Relaxed structures: Zr2Si

In Zr2Si, one Si atom in 8 was replaced by Ga or As. All runs used one cell of 24 atoms, in which the atoms and the lattice relaxed.

Ga substituting for Si in Zr2Si (I4/mcm), 1 in 8, relaxed in PBEsol (VASP):
{"group": "I422", "cell": {"a": 9.284, "c": 10.571}, "sites": [["Ga", "2a", 0, 0, 0], ["Si", "2b", 0, 0, 0.5], ["Si", "4c", 0, 0.5, 0], ["Si", "4d", 0, 0.5, 0.25], ["Si", "4e", 0, 0, 0.2509], ["Zr", "16k", 0.0924, 0.2502, 0.3751], ["Zr", "16k", 0.0932, 0.2516, 0.8738]]}

As substituting for Si in Zr2Si (I4/mcm), 1 in 8, relaxed in PBEsol (VASP):
{"group": "I422", "cell": {"a": 9.266, "c": 10.57}, "sites": [["As", "2a", 0, 0, 0], ["Si", "2b", 0, 0, 0.5], ["Si", "4c", 0, 0.5, 0], ["Si", "4d", 0, 0.5, 0.25], ["Si", "4e", 0, 0, 0.2567], ["Zr", "16k", 0.0916, 0.2504, 0.8737], ["Zr", "16k", 0.0929, 0.2508, 0.375]]}
